Relaxed structures: W4MoN5

In W4MoN5, every W atom was replaced by Ti or Cr. Each began in the structure of W4MoN5, and the atoms and the lattice relaxed within its symmetry.

Ti4MoN5 (P-6m2), held on the lattice of W4MoN5, relaxed in PBEsol (Quantum ESPRESSO):
{"group": "P-6m2", "cell": {"a": 2.844, "c": 14.345}, "sites": [["Mo", "1a", 0, 0, 0], ["N", "1f", "2/3", "1/3", 0.5], ["N", "2i", "2/3", "1/3", 0.0955], ["N", "2i", "2/3", "1/3", 0.302], ["Ti", "2g", 0, 0, 0.2065], ["Ti", "2g", 0, 0, 0.4019]]}
